Relaxed structures: CaTlInPbBr6

In CaTlInPbBr6, every Br atom was replaced by Cl or I. Each began in the structure of CaTlInPbBr6, and the atoms and the lattice relaxed within its symmetry.

CaTlInPbBr6 (R3), relaxed in HSE06 (VASP):
{"group": "R3", "cell": {"a": 8.023, "c": 20.343}, "sites": [["Br", "9b", 0.0089, 0.5983, 0.2603], ["Br", "9b", 0.0222, 0.4142, 0.7562], ["Ca", "3a", 0, 0, 0.9999], ["In", "3a", 0, 0, 0.7084], ["Pb", "3a", 0, 0, 0.498], ["Tl", "3a", 0, 0, 0.2123]]}

CaTlInPbCl6 (R3), relaxed in PBEsol (GPAW):
{"group": "R3", "cell": {"a": 7.552, "c": 18.703}, "sites": [["Ca", "3a", 0, 0, 0.0028], ["Cl", "9b", 0.0801, 0.7346, 0.0731], ["Cl", "9b", 0.0836, 0.3634, 0.5776], ["In", "3a", 0, 0, 0.2878], ["Pb", "3a", 0, 0, 0.5046], ["Tl", "3a", 0, 0, 0.7845]]}

CaTlInPbCl6 (R3), relaxed in r2SCAN (VASP):
{"group": "R3", "cell": {"a": 7.671, "c": 18.783}, "sites": [["Ca", "3a", 0, 0, 0.0032], ["Cl", "9b", 0.0839, 0.74, 0.074], ["Cl", "9b", 0.0885, 0.3617, 0.5787], ["In", "3a", 0, 0, 0.2847], ["Pb", "3a", 0, 0, 0.5051], ["Tl", "3a", 0, 0, 0.7809]]}

CaTlInPbI6 (R3), relaxed in PBEsol (GPAW):
{"group": "R3", "cell": {"a": 8.339, "c": 21.384}, "sites": [["Ca", "3a", 0, 0, 0.0024], ["I", "9b", 0.0096, 0.6184, 0.2613], ["I", "9b", 0.0197, 0.3919, 0.7585], ["In", "3a", 0, 0, 0.7008], ["Pb", "3a", 0, 0, 0.5009], ["Tl", "3a", 0, 0, 0.2044]]}

CaTlInPbI6 (R3), relaxed in r2SCAN (VASP):
{"group": "R3", "cell": {"a": 8.505, "c": 21.693}, "sites": [["Ca", "3a", 0, 0, 0.0025], ["I", "9b", 0.0075, 0.6116, 0.2607], ["I", "9b", 0.0171, 0.3978, 0.7578], ["In", "3a", 0, 0, 0.7025], ["Pb", "3a", 0, 0, 0.5007], ["Tl", "3a", 0, 0, 0.207]]}

CaTlInPbCl6 (R3), held on the lattice of CaTlInPbBr6, relaxed in HSE06 (VASP):
{"group": "R3", "cell": {"a": 8.023, "c": 20.341}, "sites": [["Ca", "3a", 0, 0, 0.001], ["Cl", "9b", 0.0126, 0.5355, 0.2648], ["Cl", "9b", 0.0238, 0.4837, 0.7589], ["In", "3a", 0, 0, 0.697], ["Pb", "3a", 0, 0, 0.497], ["Tl", "3a", 0, 0, 0.2017]]}

CaTlInPbCl6 (R3), held on the lattice of CaTlInPbBr6, relaxed in PBEsol (GPAW):
{"group": "R3", "cell": {"a": 7.88, "c": 19.829}, "sites": [["Ca", "3a", 0, 0, 0.9993], ["Cl", "9b", 0.1189, 0.7701, 0.0691], ["Cl", "9b", 0.1226, 0.3608, 0.5746], ["In", "3a", 0, 0, 0.3014], ["Pb", "3a", 0, 0, 0.502], ["Tl", "3a", 0, 0, 0.7982]]}

CaTlInPbCl6 (R3), held on the lattice of CaTlInPbBr6, relaxed in r2SCAN (VASP):
{"group": "R3", "cell": {"a": 8.015, "c": 19.933}, "sites": [["Ca", "3a", 0, 0, 0.9996], ["Cl", "9b", 0.1345, 0.7861, 0.0689], ["Cl", "9b", 0.1418, 0.3596, 0.575], ["In", "3a", 0, 0, 0.3012], ["Pb", "3a", 0, 0, 0.5034], ["Tl", "3a", 0, 0, 0.7962]]}
